LiHgCrF6 (P-31c)

The starting structure is that of LiCdCoF6 (P-31c), with Co replaced by Cr, and Cd replaced by Hg.

VASP relaxed the atoms and the lattice in PBE+U, with PBE PAW potentials (Li_sv, F, Cr_pv, Hg), a 520 eV cutoff, Gaussian smearing of 0.05 eV, U = 3.7 eV on Cr d and 5×5×2 k-points along the computed cell's own vectors. r2SCAN was run once at that geometry, with no U, from the same starting spins. Its potential for Cr has the 3p shell in the core. The spins are collinear and spin–orbit coupling is left out, so no moment has an orbital part. An atom's moment is the part within a sphere round it, so the atoms' moments needn't add up to the cell's. In a test, such moments on V to Ni lay typically 0.2 to 0.4 μB from measured ordered moments. In a test, a search of spin orders like the one below ended with antiparallel spins for three in four known antiferromagnets, and with parallel ones for seven in eight ferromagnets.

Computing times, on virtual CPUs of a shared Intel Xeon server
Method | k-points | Work | Runs | Total CPU time
PBE+U (VASP) | 5×5×2 | 1 cell of 18 atoms, relaxed | 3 | 30 min
r2SCAN (VASP) | 5×5×2 | 1 cell of 18 atoms, fixed geometry | 1 | 55 min
A total includes any relaxation, mostly from another method's geometry, and further runs for band edges, spin states, other properties or references, whose cells and meshes can differ.

The PBE+U formation energy is against the pure elements, each relaxed by the same method but with no U on Cr. It includes the fitted corrections of Wang et al. (2021) that the Materials Project uses: −0.462 eV for each F and −1.999 eV for each Cr. In a test on known compounds, such values lay typically 0.05 eV per atom from measured enthalpies, and over 0.18 in one case of ten. It doesn't show whether the crystal is stable against other compounds.

The crystal is trigonal, P-31c (No. 163), with a = 5.241 Å, c = 9.941 Å. These and the sites are of the conventional cell, and the computed one has 18 atoms.

Element | Site | Position | Spin moment in PBE+U (μB) | Spin moment in r2SCAN (μB)
Li | 2c | 1/3, 2/3, 1/4 | 0.00 | 0.00
F | 12i | 0.3674, 0.0137, 0.1415 | 0.00 | 0.01
Cr | 2d | 2/3, 1/3, 1/4 | 2.91 | 2.86
Hg | 2b | 0, 0, 0 | 0.01 | 0.01

Net spin moment of the 18-atom cell: PBE+U gives 6.00 μB, r2SCAN gives 6.00 μB
Formation energy: PBE+U gives −2.657 eV/atom
Volume: PBE+U gives 13.14 Å³ per atom

In PBE+U the state given has parallel spins, and a gap at the computed k-points. Its spins started with sizes of 4 μB on Cr. The crystal was first relaxed from a start with parallel spins, and one other pattern of signs was then tried at that geometry. The first state is the one given. The other had antiparallel spins that cancel, and lay within 1 meV per atom of Cr of it, above or below. So small a difference leaves the true order open. The relaxation kept the symmetry of the atoms and their starting spins. Any distortions of under 0.02 Å were then averaged out.